Dy3Fe6Ga2 (Im-3m)

The starting structure is that of Tb3Ni6Ga2 (Im-3m), with Tb replaced by Dy, and Ni replaced by Fe.

Method
VASP relaxed the atoms and the lattice in PBE, with PBE PAW potentials (Fe_pv, Ga_d, Dy_3), a 520 eV cutoff, Gaussian smearing of 0.1 eV and 4×4×4 k-points along the computed cell's own vectors. The spins are collinear and spin–orbit coupling is left out, so no moment has an orbital part. An atom's moment is the part within a sphere round it, so the atoms' moments needn't add up to the cell's. In a test, such moments on V to Ni lay typically 0.2 to 0.4 μB from measured ordered moments. In a test, a search of spin orders like the one below ended with antiparallel spins for three in four known antiferromagnets, and with parallel ones for seven in eight ferromagnets.

Computing times, on virtual CPUs of a shared Intel Xeon server
Method | k-points | Work | Runs | Total CPU time
PBE (VASP) | 4×4×4 | 1 cell of 22 atoms, relaxed | 4 | 9.2 h
A total includes any relaxation, mostly from another method's geometry, and further runs for band edges, spin states, other properties or references, whose cells and meshes can differ.

The 4f electrons of Dy are frozen in the core, as in Dy³⁺, so no computed moment includes theirs. By Hund's rules the free ion has 10 μB, from spin and orbit together, and a crystal's field can lower that. The PBE formation energy is against the pure elements, each relaxed by the same method, and has no fitted corrections. In a test on known compounds, such values lay typically 0.05 eV per atom from measured enthalpies, and over 0.18 in one case of ten. It doesn't show whether the crystal is stable against other compounds.

Structure
The crystal is cubic, Im-3m (No. 229), with a = 8.971 Å. These and the sites are of the conventional cell, and the computed one has 22 atoms.

Element | Site | Position | Spin moment in PBE, without the 4f electrons of Dy (μB)
Fe | 24h | 0, 0.3382, 0.3382 | 2.02
Ga | 8c | 1/4, 1/4, 1/4 | −0.12
Dy | 12e | 0, 0, 0.2827 | −0.28

Results
Net spin moment of the 22-atom cell, without the 4f electrons of Dy: PBE gives 21.51 μB
Formation energy: PBE gives −0.205 eV/atom
Volume: PBE gives 16.41 Å³ per atom

In PBE the state given has parallel spins, and no gap or one of under 0.1 eV. Its spins started with sizes of 3 μB on Fe. The crystal was first relaxed from a start with parallel spins, and two other patterns of signs were then tried at that geometry. The first state is the one given. The nearest other had antiparallel spins that cancel, and lay 155 meV per atom of Fe above it. An order that wasn't tried may lie lower. The relaxation kept the symmetry of the atoms and their starting spins. Any distortions of under 0.02 Å were then averaged out.